Relaxed structures: Zn5SeTe4

A uniaxial stress strained Zn5SeTe4 along [001]. Positive strain is tensile. Indices refer to the conventional cell of the ordered crystal (Cm). On the cubic axes of the simpler crystal in which Se and Te aren't told apart, [001] is of the type <111>. The atoms and the rest of the lattice relaxed, so that the only stress is the imposed one.

Zn5SeTe4 (Cm), relaxed in LDA (SIESTA):
{"group": "Cm", "cell": {"a": 14.003, "b": 4.232, "c": 10.341, "beta": 119.66}, "sites": [["Se", "2a", 0.1979, 0, 0.0477], ["Te", "2a", 0.104, 0.5, 0.6592], ["Te", "2a", 0.2975, 0.5, 0.4412], ["Te", "2a", 0.4036, 0, 0.8548], ["Te", "2a", 0.4969, 0.5, 0.2469], ["Zn", "2a", 0.0026, 0, 0.5035], ["Zn", "2a", 0.1095, 0.5, 0.9169], ["Zn", "2a", 0.197, 0, 0.2838], ["Zn", "2a", 0.303, 0.5, 0.6978], ["Zn", "2a", 0.3881, 0, 0.0982]]}

Zn5SeTe4 (Cm), +1% uniaxial strain along [001], relaxed in r2SCAN (VASP):
{"group": "Cm", "cell": {"a": 14.128, "b": 4.256, "c": 10.536, "beta": 119.89}, "sites": [["Se", "2a", 0.1984, 0, 0.0494], ["Te", "2a", 0.104, 0.5, 0.6592], ["Te", "2a", 0.2977, 0.5, 0.4424], ["Te", "2a", 0.4033, 0, 0.8549], ["Te", "2a", 0.4966, 0.5, 0.2476], ["Zn", "2a", 0.0026, 0, 0.5028], ["Zn", "2a", 0.109, 0.5, 0.9151], ["Zn", "2a", 0.1971, 0, 0.2841], ["Zn", "2a", 0.3031, 0.5, 0.6972], ["Zn", "2a", 0.3883, 0, 0.0974]]}

Zn5SeTe4 (Cm), +1% uniaxial strain along [001], relaxed in PBEsol (VASP):
{"group": "Cm", "cell": {"a": 14.037, "b": 4.229, "c": 10.462, "beta": 119.94}, "sites": [["Se", "2a", 0.1985, 0, 0.0492], ["Te", "2a", 0.1037, 0.5, 0.6591], ["Te", "2a", 0.2976, 0.5, 0.4425], ["Te", "2a", 0.4032, 0, 0.8549], ["Te", "2a", 0.497, 0.5, 0.2478], ["Zn", "2a", 0.0023, 0, 0.5025], ["Zn", "2a", 0.1088, 0.5, 0.915], ["Zn", "2a", 0.1971, 0, 0.284], ["Zn", "2a", 0.3028, 0.5, 0.6973], ["Zn", "2a", 0.3889, 0, 0.0976]]}

Zn5SeTe4 (Cm), +1% uniaxial strain along [001], relaxed in LDA (SIESTA):
{"group": "Cm", "cell": {"a": 14.01, "b": 4.221, "c": 10.444, "beta": 119.96}, "sites": [["Se", "2a", 0.1981, 0, 0.0486], ["Te", "2a", 0.1039, 0.5, 0.6599], ["Te", "2a", 0.2974, 0.5, 0.442], ["Te", "2a", 0.4036, 0, 0.8554], ["Te", "2a", 0.4969, 0.5, 0.2477], ["Zn", "2a", 0.0025, 0, 0.5026], ["Zn", "2a", 0.1095, 0.5, 0.9162], ["Zn", "2a", 0.197, 0, 0.2831], ["Zn", "2a", 0.3029, 0.5, 0.697], ["Zn", "2a", 0.3883, 0, 0.0974]]}

Zn5SeTe4 (Cm), +2% uniaxial strain along [001], relaxed in r2SCAN (VASP):
{"group": "Cm", "cell": {"a": 14.14, "b": 4.248, "c": 10.64, "beta": 120.18}, "sites": [["Se", "2a", 0.1985, 0, 0.05], ["Te", "2a", 0.1039, 0.5, 0.6598], ["Te", "2a", 0.2976, 0.5, 0.4428], ["Te", "2a", 0.4033, 0, 0.8554], ["Te", "2a", 0.4966, 0.5, 0.2482], ["Zn", "2a", 0.0026, 0, 0.5023], ["Zn", "2a", 0.109, 0.5, 0.9148], ["Zn", "2a", 0.197, 0, 0.2834], ["Zn", "2a", 0.303, 0.5, 0.6966], ["Zn", "2a", 0.3885, 0, 0.0968]]}

Zn5SeTe4 (Cm), +2% uniaxial strain along [001], relaxed in PBEsol (VASP):
{"group": "Cm", "cell": {"a": 14.047, "b": 4.219, "c": 10.566, "beta": 120.23}, "sites": [["Se", "2a", 0.1985, 0, 0.0498], ["Te", "2a", 0.1037, 0.5, 0.6596], ["Te", "2a", 0.2976, 0.5, 0.4432], ["Te", "2a", 0.4032, 0, 0.8556], ["Te", "2a", 0.4971, 0.5, 0.2485], ["Zn", "2a", 0.0023, 0, 0.5018], ["Zn", "2a", 0.1088, 0.5, 0.9143], ["Zn", "2a", 0.1972, 0, 0.2834], ["Zn", "2a", 0.3027, 0.5, 0.6967], ["Zn", "2a", 0.389, 0, 0.0972]]}

Zn5SeTe4 (Cm), +2% uniaxial strain along [001], relaxed in LDA (SIESTA):
{"group": "Cm", "cell": {"a": 14.018, "b": 4.21, "c": 10.547, "beta": 120.27}, "sites": [["Se", "2a", 0.1982, 0, 0.0494], ["Te", "2a", 0.1038, 0.5, 0.6605], ["Te", "2a", 0.2974, 0.5, 0.4427], ["Te", "2a", 0.4035, 0, 0.856], ["Te", "2a", 0.497, 0.5, 0.2485], ["Zn", "2a", 0.0025, 0, 0.502], ["Zn", "2a", 0.1095, 0.5, 0.9155], ["Zn", "2a", 0.197, 0, 0.2824], ["Zn", "2a", 0.3027, 0.5, 0.6963], ["Zn", "2a", 0.3884, 0, 0.0967]]}

Zn5SeTe4 (Cm), +3% uniaxial strain along [001], relaxed in r2SCAN (VASP):
{"group": "Cm", "cell": {"a": 14.155, "b": 4.24, "c": 10.744, "beta": 120.5}, "sites": [["Se", "2a", 0.1987, 0, 0.0505], ["Te", "2a", 0.1038, 0.5, 0.6602], ["Te", "2a", 0.2974, 0.5, 0.4433], ["Te", "2a", 0.4032, 0, 0.8556], ["Te", "2a", 0.4967, 0.5, 0.2488], ["Zn", "2a", 0.0024, 0, 0.5019], ["Zn", "2a", 0.1091, 0.5, 0.9145], ["Zn", "2a", 0.1969, 0, 0.2828], ["Zn", "2a", 0.3028, 0.5, 0.6961], ["Zn", "2a", 0.3889, 0, 0.0962]]}

Zn5SeTe4 (Cm), +3% uniaxial strain along [001], relaxed in PBEsol (VASP):
{"group": "Cm", "cell": {"a": 14.059, "b": 4.21, "c": 10.669, "beta": 120.52}, "sites": [["Se", "2a", 0.1986, 0, 0.0503], ["Te", "2a", 0.1036, 0.5, 0.66], ["Te", "2a", 0.2975, 0.5, 0.4437], ["Te", "2a", 0.4031, 0, 0.8561], ["Te", "2a", 0.4972, 0.5, 0.2492], ["Zn", "2a", 0.0022, 0, 0.5012], ["Zn", "2a", 0.1087, 0.5, 0.9136], ["Zn", "2a", 0.1972, 0, 0.2827], ["Zn", "2a", 0.3026, 0.5, 0.6963], ["Zn", "2a", 0.3892, 0, 0.0967]]}

Zn5SeTe4 (Cm), +3% uniaxial strain along [001], relaxed in LDA (SIESTA):
{"group": "Cm", "cell": {"a": 14.027, "b": 4.2, "c": 10.651, "beta": 120.57}, "sites": [["Se", "2a", 0.1983, 0, 0.0502], ["Te", "2a", 0.1038, 0.5, 0.6611], ["Te", "2a", 0.2973, 0.5, 0.4434], ["Te", "2a", 0.4035, 0, 0.8565], ["Te", "2a", 0.497, 0.5, 0.2492], ["Zn", "2a", 0.0025, 0, 0.5013], ["Zn", "2a", 0.1096, 0.5, 0.9149], ["Zn", "2a", 0.197, 0, 0.2819], ["Zn", "2a", 0.3026, 0.5, 0.6956], ["Zn", "2a", 0.3885, 0, 0.0959]]}

Zn5SeTe4 (Cm), +3% uniaxial strain along [001], other dimensions held, relaxed in r2SCAN (VASP):
{"group": "Cm", "cell": {"a": 14.226, "b": 4.267, "c": 10.744, "beta": 120.37}, "sites": [["Se", "2a", 0.1988, 0, 0.0504], ["Te", "2a", 0.1038, 0.5, 0.6597], ["Te", "2a", 0.2975, 0.5, 0.4431], ["Te", "2a", 0.4032, 0, 0.8553], ["Te", "2a", 0.4966, 0.5, 0.2484], ["Zn", "2a", 0.0023, 0, 0.5021], ["Zn", "2a", 0.1091, 0.5, 0.9147], ["Zn", "2a", 0.197, 0, 0.2833], ["Zn", "2a", 0.3027, 0.5, 0.6965], ["Zn", "2a", 0.3889, 0, 0.0966]]}

Zn5SeTe4 (Cm), +3% uniaxial strain along [001], other dimensions held, relaxed in PBEsol (VASP):
{"group": "Cm", "cell": {"a": 14.132, "b": 4.239, "c": 10.669, "beta": 120.37}, "sites": [["Se", "2a", 0.1987, 0, 0.0501], ["Te", "2a", 0.1036, 0.5, 0.6594], ["Te", "2a", 0.2976, 0.5, 0.4435], ["Te", "2a", 0.4032, 0, 0.8558], ["Te", "2a", 0.4971, 0.5, 0.2487], ["Zn", "2a", 0.0021, 0, 0.5014], ["Zn", "2a", 0.1087, 0.5, 0.9138], ["Zn", "2a", 0.1973, 0, 0.2833], ["Zn", "2a", 0.3026, 0.5, 0.6969], ["Zn", "2a", 0.3892, 0, 0.0972]]}

Zn5SeTe4 (Cm), +3% uniaxial strain along [001], other dimensions held, relaxed in LDA (SIESTA):
{"group": "Cm", "cell": {"a": 14.107, "b": 4.232, "c": 10.651, "beta": 120.39}, "sites": [["Se", "2a", 0.1983, 0, 0.0497], ["Te", "2a", 0.1038, 0.5, 0.6604], ["Te", "2a", 0.2974, 0.5, 0.4431], ["Te", "2a", 0.4034, 0, 0.8561], ["Te", "2a", 0.497, 0.5, 0.2487], ["Zn", "2a", 0.0024, 0, 0.5016], ["Zn", "2a", 0.1094, 0.5, 0.9151], ["Zn", "2a", 0.1971, 0, 0.2824], ["Zn", "2a", 0.3027, 0.5, 0.6963], ["Zn", "2a", 0.3885, 0, 0.0966]]}
